Relaxed structures: InGaO3

The outermost plane of In on both faces of a (100) film of InGaO3 was replaced by Al, Sc or Gd. The film has 20 atoms in its cell. They relaxed, at the in-plane lattice that an earlier step gave it.

A (100) film of InGaO3, about 13 Å thick (on the ordered crystal's own axes), relaxed in PBEsol:
20
Lattice="3.2302 0 0 0 6.0149 0 0 0 23.721" pbc="T T F"
O 1.615 4.183 6.548
O 1.615 1.437 6.574
In 0 2.814 6.855
Ga 1.615 5.811 7.445
O 0 5.796 8.416
O 0 2.839 8.979
Ga 1.615 2.773 9.918
In 0 5.831 10.586
O 1.615 1.16 10.768
O 1.615 4.371 10.87
O 0 5.631 12.851
O 0 2.826 12.953
In 1.615 4.171 13.135
Ga 0 1.213 13.803
O 1.615 1.148 14.742
O 1.615 4.206 15.305
Ga 0 4.19 16.276
In 1.615 1.173 16.866
O 0 2.55 17.147
O 0 5.818 17.173

A (100) film of InGaO3, about 13 Å thick (on the ordered crystal's own axes), with Al for the outermost In, relaxed in PBEsol:
20
Lattice="3.2302 0 0 0 6.0149 0 0 0 23.6264" pbc="T T F"
O 1.615 1.616 6.833
O 1.615 4.037 6.81
Al 0 2.835 7.084
Ga 1.615 5.831 7.464
O 0 5.81 8.424
O 0 2.853 8.89
Ga 1.615 2.791 9.832
In 0 5.86 10.566
O 1.615 1.196 10.713
O 1.615 4.371 10.816
O 0 5.63 12.811
O 0 2.791 12.913
In 1.615 4.142 13.061
Ga 0 1.196 13.795
O 1.615 1.134 14.737
O 1.615 4.191 15.203
Ga 0 4.171 16.162
Al 1.615 1.152 16.542
O 0 2.371 16.793
O 0 5.965 16.816

A (100) film of InGaO3, about 13 Å thick (on the ordered crystal's own axes), with Sc for the outermost In, relaxed in PBEsol:
20
Lattice="3.2302 0 0 0 6.0149 0 0 0 23.6264" pbc="T T F"
O 1.615 4.139 6.625
O 1.615 1.492 6.653
Sc 0 2.822 6.898
Ga 1.615 5.818 7.42
O 0 5.794 8.405
O 0 2.835 8.907
Ga 1.615 2.78 9.865
In 0 5.844 10.545
O 1.615 1.178 10.726
O 1.615 4.371 10.821
O 0 5.631 12.806
O 0 2.809 12.901
In 1.615 4.158 13.081
Ga 0 1.207 13.761
O 1.615 1.151 14.719
O 1.615 4.208 15.221
Ga 0 4.184 16.206
Sc 1.615 1.165 16.729
O 0 2.495 16.974
O 0 5.863 17.001

A (100) film of InGaO3, about 13 Å thick (on the ordered crystal's own axes), with Gd for the outermost In, spin-polarized, relaxed in PBEsol:
20
Lattice="3.2302 0 0 0 6.0149 0 0 0 23.6264" pbc="T T F"
O 1.615 1.364 6.421
O 1.615 4.286 6.365
Gd 0 2.835 6.741
Ga 1.615 5.818 7.346
O 0 5.771 8.355
O 0 2.813 8.959
Ga 1.615 2.758 9.922
In 0 5.811 10.514
O 1.615 1.139 10.746
O 1.615 4.368 10.831
O 0 5.633 12.796
O 0 2.848 12.88
In 1.615 4.19 13.112
Ga 0 1.229 13.704
O 1.615 1.174 14.667
O 1.615 4.231 15.272
Ga 0 4.184 16.281
Gd 1.615 1.152 16.885
O 0 2.623 17.206
O 0 5.715 17.262
